Crystal record: LiBiO3 (R-3c)

LiBiO3 was modelled from LiNbO3 (R-3c) by replacing Nb by Bi.

The geometry is from PBE (VASP, 520 eV cutoff) under symmetry constraints. Single-point runs followed with G0W0@PBE (VASP). Values from the machine-learned potential SevenNet-0+D3(BJ) and r2SCAN (GPAW) follow a separate relaxation.

Computing times, on virtual CPUs of a shared server
Method | k-points | One run
PBE (VASP) | 6×6×6 | not given
r2SCAN (GPAW) | 6×6×6 | 5 min on 4 CPUs
HSE06@PBE (GPAW) | 3×3×3 | 2.5 min on 2 CPUs
G0W0@PBE (VASP) | 3×3×3 | not given
SevenNet-0+D3(BJ) | n/a | under 1 s on 1 CPU
One run is the wall time to compute the 10-atom cell from scratch, at fixed geometry with those k-points, plus any analysis of its bands, orbitals and charges, which differs between methods.

The G0W0@PBE gap is rough, as its k-mesh is coarse. Spin-orbit coupling is left out of the properties listed below, though the crystal holds Bi.

Property | Method and value
Band gap (eV) | PBE gives 0.55, G0W0@PBE gives 1.21, r2SCAN gives 1.12
Formation energy (eV/atom) | PBE gives −1.206, SevenNet-0+D3(BJ) gives −1.302
Volume per atom (Å³) | PBE gives 12.43, SevenNet-0+D3(BJ) gives 12.33, r2SCAN gives 11.86
Bulk modulus (GPa) | PBE gives 106, SevenNet-0+D3(BJ) gives 102
Harmonic-mean electron mass (m_e) | PBE gives 0.540
Shear modulus (GPa) | PBE gives 62, SevenNet-0+D3(BJ) gives 52

In PBE the gap is indirect; the valence edge is mainly O p; the conduction edge is mainly O p. Local-orbital PBE in the program CP2K disagrees on the harmonic-mean electron mass, giving 0.399 m_e.

At 0 K, PBE finds it unstable, with imaginary vibration at the zone centre (down to 154i cm⁻¹).

data_LiBiO3
_symmetry_space_group_name_H-M 'R-3c'
_symmetry_Int_Tables_number 167
_cell_length_a 5.456
_cell_length_b 5.456
_cell_length_c 14.46
_cell_angle_alpha 90
_cell_angle_beta 90
_cell_angle_gamma 120
loop_
_atom_site_label
_atom_site_fract_x
_atom_site_fract_y
_atom_site_fract_z
Li1 0 0 0.25
O1 0 0.6471 0.25
Bi1 0 0 0

Li has 3 O at 1.93 Å; Bi has 6 O at 2.14 Å.